Relaxed structures: Si3N4

One point defect at a time was put into Si3N4: N vacancy; Si vacancy; H interstitial. The perfect cell has 28 atoms. Its lattice was held, and the atoms relaxed.

A neutral N vacancy in Si3N4 (I-43d), 28-atom cell, spin-polarized, relaxed in LDA (VASP):
{"group": "R3", "cell": {"a": 9.088, "c": 11.13}, "sites": [["N", "3a", 0, 0, 0.0239], ["N", "3a", 0, 0, 0.2826], ["N", "3a", 0, 0, 0.5377], ["N", "9b", 0.1455, 0.791, 0.0734], ["N", "9b", 0.1456, 0.3562, 0.8231], ["N", "9b", 0.1468, 0.355, 0.3229], ["N", "9b", 0.1484, 0.7919, 0.5725], ["Si", "9b", 0.1646, 0.7066, 0.2091], ["Si", "9b", 0.1658, 0.4581, 0.9593], ["Si", "9b", 0.1662, 0.7084, 0.708], ["Si", "9b", 0.1714, 0.4661, 0.4568]]}

A neutral Si vacancy in Si3N4 (I-43d), 28-atom cell, spin-polarized, relaxed in LDA (VASP):
{"group": "P-4", "cell": {"a": 6.426, "c": 6.426}, "sites": [["N", "4h", 0.0216, 0.2763, 0.3996], ["N", "4h", 0.0235, 0.2434, 0.8428], ["N", "4h", 0.2195, 0.5371, 0.0924], ["N", "4h", 0.2889, 0.5389, 0.6565], ["Si", "1d", 0.5, 0.5, 0.5], ["Si", "2g", 0, 0.5, 0.2464], ["Si", "4h", 0.1262, 0.7527, 0.6276], ["Si", "4h", 0.2446, 0.38, 0.8723]]}

A neutral H interstitial in Si3N4 (I-43d), 28-atom cell, relaxed in LDA (VASP):
{"group": "R3", "cell": {"a": 9.088, "c": 11.13}, "sites": [["H", "3a", 0, 0, 0.9171], ["N", "3a", 0, 0, 0.0163], ["N", "3a", 0, 0, 0.2685], ["N", "3a", 0, 0, 0.5256], ["N", "3a", 0, 0, 0.7794], ["N", "9b", 0.1459, 0.3525, 0.8177], ["N", "9b", 0.1467, 0.3525, 0.3164], ["N", "9b", 0.1468, 0.7931, 0.5671], ["N", "9b", 0.1478, 0.7931, 0.0676], ["Si", "9b", 0.1593, 0.7095, 0.7039], ["Si", "9b", 0.1641, 0.4542, 0.4505], ["Si", "9b", 0.167, 0.4587, 0.9519], ["Si", "9b", 0.167, 0.708, 0.2025]]}
